Crystal record: Ta5W4Co (P4/mmm)

Ta5W4Co was derived from Ta5W4Ru (P4/mmm) by replacing Ru by Co.

Structure relaxed by r2SCAN in our DFT code. Relaxed separately: the hybrid HSE06 (our DFT code), PBEsol (our DFT code) and the machine-learned potential PET-OMat-S.

Computing times, on virtual CPUs of a shared AMD EPYC server
Method | k-points | One run
r2SCAN (our DFT code) | 10×10×2 | 45 s on 1 CPU
r2SCAN (VASP) | 10×10×2 | not given
PBEsol (our DFT code) | 10×10×2 | 42 s on 1 CPU
r2SCAN (our DFT code, second run) | 10×10×2 | 48 s on 1 CPU
HSE06 (our DFT code) | 10×10×2 | 66 s on 6 CPUs
HISS (our DFT code) | 10×10×2 | 66 s on 6 CPUs
PET-OMat-S | n/a | under 1 s on 1 CPU
PBEsol+DMFT (w2dynamics) | 12×12×2 | not given
One run is the wall time to compute the 10-atom cell from scratch, at fixed geometry with those k-points, plus any analysis of its bands, orbitals and charges, which differs between methods. DMFT's k-points and times are for primitive cells, which can have fewer atoms, and one run covers its bands and all the iterations of its loop.

The properties listed below are for a state with no moment on Co. HSE06 tends to make a metal's bands too wide and its moments too large, so a GGA is often nearer to measurement. The density of states is a broadened average over interpolated bands, and can be 20% or more from the value at the Fermi level itself.

Property | r2SCAN | HSE06 | PBEsol | PET-OMat-S
Formation energy (eV/atom) | −0.072 | −0.027 | −0.097 | −0.092
Volume per atom (Å³) | 16.29 | 16.26 | 16.03 | 16.59
Bulk modulus (GPa) | n/a | n/a | 258 | 229
Density of states at E_F (states/eV per atom) | 0.63 | 0.50 | 0.66 | n/a
Shear modulus (GPa) | n/a | n/a | 84 | 67
Debye temperature from elasticity (K) | n/a | n/a | 289 | 261
Highest phonon at Γ (cm⁻¹) | n/a | n/a | 218 | 206

It has no band gap in r2SCAN, and the states at the Fermi level are mainly W d and Ta d. It has none in HSE06 or HISS either. Dynamical mean-field theory (PBEsol+DMFT in w2dynamics; U = 7.3 eV and J = 0.88 eV on Co d) describes the paramagnet at 600 K. Such results depend on U and J. The paramagnet is a Fermi liquid. It has a mass enhancement of 1.1 and no large unscreened d moment.

At 0 K, PBEsol finds no imaginary vibration at the zone centre.

The crystal is tetragonal (P4/mmm). Its primitive cell in extended XYZ format, in Å:
10
Lattice="3.2039 0 0 0 3.2039 0 0 0 15.8692" pbc="T T T"
Co 1.602 1.602 7.935
Ta 0 0 0
Ta 0 0 3.26
Ta 0 0 12.61
Ta 0 0 6.455
Ta 0 0 9.414
W 1.602 1.602 1.623
W 1.602 1.602 14.247
W 1.602 1.602 4.884
W 1.602 1.602 10.985